Relaxed structures: Y5Sc4Rh4

Films of Y5Sc4Rh4 with (101) faces were cut to different thicknesses. Each has the bulk's composition, and bare surfaces. Indices refer to the conventional cell of the ordered crystal (I4/m). The in-plane lattice was held at the bulk's, and all atoms relaxed.

Y5Sc4Rh4 (I4/m), relaxed in PBEsol:
{"group": "I4/m", "cell": {"a": 11.709, "c": 4.168}, "sites": [["Rh", "8h", 0.0757, 0.2562, 0], ["Sc", "8h", 0.0932, 0.3924, 0.5], ["Y", "2a", 0, 0, 0], ["Y", "8h", 0.1284, 0.8094, 0.5]]}

The (101) surface of Y5Sc4Rh4 (I4/m), 3.9 Å film, relaxed in r2SCAN:
13
Lattice="8.7033 0.0096 0 -0.5058 8.6886 0 0 0 16.1889" pbc="T T F"
Sc 4.736 3.173 6.673
Y 2.323 0.535 6.781
Sc 2.26 5.727 6.849
Y 6.11 6.313 7.355
Rh -0.016 7.183 7.577
Rh 2.566 3.197 7.975
Y 7.674 0.98 8.094
Rh 3.573 7.442 8.214
Rh 6.154 3.456 8.612
Y 0.029 4.326 8.834
Sc 3.878 4.912 9.34
Y 4.321 1.415 9.408
Sc 1.402 7.466 9.516

The (101) surface of Y5Sc4Rh4 (I4/m), 3.9 Å film, relaxed in PBEsol:
13
Lattice="8.5378 -0.0016 0 -0.5072 8.5227 0 0 0 16.1889" pbc="T T F"
Sc 4.594 3.065 6.655
Y 2.287 0.497 6.775
Sc 2.18 5.588 6.862
Y 5.994 6.137 7.253
Rh -0.018 7.019 7.615
Rh 2.465 3.115 8.004
Y 7.527 0.951 8.094
Rh 3.543 7.312 8.185
Rh 6.026 3.408 8.574
Y 0.014 4.291 8.936
Sc 3.828 4.839 9.327
Y 4.228 1.408 9.414
Sc 1.414 7.362 9.534

The (101) surface of Y5Sc4Rh4 (I4/m), 7.8 Å film, relaxed in r2SCAN:
26
Lattice="8.7033 0.0096 0 -0.5058 8.6886 0 0 0 20.1086" pbc="T T F"
Sc 4.546 2.364 6.557
Y 6.81 6.61 6.861
Sc 0.839 4.427 7.24
Y 1.85 8.277 7.286
Rh 6.485 3.894 7.376
Y 7.607 1.412 7.706
Rh 4.676 8.373 7.879
Rh 2.354 2.564 8.129
Sc 4.332 4.987 8.389
Rh 0.529 6.425 8.976
Y 4.594 1.829 9.663
Y 7.385 4.13 9.979
Sc 3.161 7.338 10.008
Sc 1.948 4.272 10.101
Y 6.427 7.489 10.13
Y 1.02 1.092 10.446
Rh 4.579 5.184 11.132
Sc 0.777 6.622 11.719
Rh 3.26 0.357 11.98
Rh 0.432 3.236 12.23
Y 6.711 1.519 12.402
Rh 7.327 7.724 12.732
Y 3.258 3.333 12.822
Sc 4.27 7.182 12.869
Y 7.002 5.009 13.248
Sc 1.068 0.557 13.551

The (101) surface of Y5Sc4Rh4 (I4/m), 7.8 Å film, relaxed in PBEsol:
26
Lattice="8.5378 -0.0016 0 -0.5072 8.5227 0 0 0 20.1086" pbc="T T F"
Sc 4.466 2.251 6.569
Y 6.688 6.515 6.872
Sc 0.78 4.363 7.255
Y 1.78 8.11 7.292
Rh 6.361 3.813 7.376
Y 7.508 1.374 7.734
Rh 4.589 8.187 7.892
Rh 2.267 2.475 8.135
Sc 4.227 4.915 8.339
Rh 0.497 6.339 9.017
Y 4.509 1.813 9.659
Y 7.229 4.04 9.979
Sc 3.078 7.203 10.009
Sc 1.918 4.177 10.1
Y 6.305 7.339 10.13
Y 0.995 1.045 10.449
Rh 4.5 5.041 11.092
Sc 0.77 6.466 11.77
Rh 3.237 0.382 11.974
Rh 0.408 3.193 12.217
Y 6.533 1.482 12.374
Rh 7.173 7.566 12.733
Y 3.217 3.27 12.816
Sc 4.216 7.018 12.854
Y 6.846 4.864 13.237
Sc 1.038 0.607 13.539

The (101) surface of Y5Sc4Rh4 (I4/m), 11.8 Å film, relaxed in r2SCAN:
39
Lattice="8.7033 0.0096 0 -0.5058 8.6886 0 0 0 24.0283" pbc="T T F"
Sc 4.786 2.239 6.461
Y 6.922 6.733 6.947
Rh 6.571 3.893 7.242
Sc 0.862 4.428 7.212
Y 1.791 8.505 7.198
Rh 4.733 8.408 7.84
Y 7.729 1.391 7.987
Rh 2.332 2.581 8.102
Sc 4.343 4.989 8.116
Rh 0.467 6.6 8.837
Y 4.563 1.86 9.545
Y 7.421 4.293 9.788
Sc 2.98 7.3 9.796
Sc 2.187 4.198 10.192
Y 6.119 7.549 10.342
Y 1.149 1.088 10.796
Rh 4.829 4.795 10.769
Sc 0.416 6.476 11.497
Rh 3.938 0.241 11.819
Y 6.644 1.95 12.014
Rh 0.647 3.65 12.209
Sc 3.663 6.104 12.532
Y 3.435 2.803 13.233
Rh 7.953 7.794 13.259
Y 6.663 5.041 13.686
Sc 1.892 8.381 13.836
Sc 1.099 5.279 14.233
Y 5.361 8.296 14.24
Y 0.022 2.031 14.483
Rh 3.612 5.98 15.191
Rh 2.253 1.31 15.926
Sc -0.264 7.591 15.913
Y 5.559 2.51 16.041
Rh 8.049 4.181 16.189
Rh 6.717 0.008 16.786
Y 2.288 4.074 16.83
Sc 3.217 8.152 16.816
Y 5.86 5.856 17.082
Sc 8.502 1.662 17.567

The (101) surface of Y5Sc4Rh4 (I4/m), 11.8 Å film, relaxed in PBEsol:
39
Lattice="8.5378 -0.0016 0 -0.5072 8.5227 0 0 0 24.0283" pbc="T T F"
Sc 4.675 2.148 6.486
Y 6.819 6.588 6.955
Sc 0.84 4.329 7.211
Y 1.761 8.288 7.201
Rh 6.446 3.78 7.27
Rh 4.652 8.163 7.868
Y 7.636 1.327 8.007
Rh 2.27 2.472 8.128
Sc 4.258 4.919 8.116
Rh 0.44 6.47 8.864
Y 4.523 1.83 9.539
Y 7.314 4.179 9.794
Sc 2.921 7.165 9.809
Sc 2.149 4.106 10.181
Y 6.03 7.375 10.352
Y 1.14 1.045 10.815
Rh 4.762 4.668 10.782
Sc 0.419 6.337 11.519
Rh 3.88 0.258 11.828
Y 6.515 1.905 12.014
Rh 0.613 3.553 12.201
Sc 3.567 5.996 12.509
Y 3.352 2.766 13.213
Rh 7.761 7.664 13.246
Y 6.493 4.956 13.676
Sc 1.836 8.227 13.847
Sc 1.065 5.168 14.219
Y 5.21 8.153 14.234
Y -0.03 1.98 14.49
Rh 3.545 5.863 15.165
Rh 2.223 1.339 15.9
Sc -0.273 7.414 15.912
Y 5.395 2.482 16.021
Rh 7.871 4.169 16.16
Rh 6.585 0.029 16.758
Y 2.224 4.045 16.828
Sc 3.146 8.005 16.817
Y 5.705 5.744 17.073
Sc 8.356 1.661 17.542
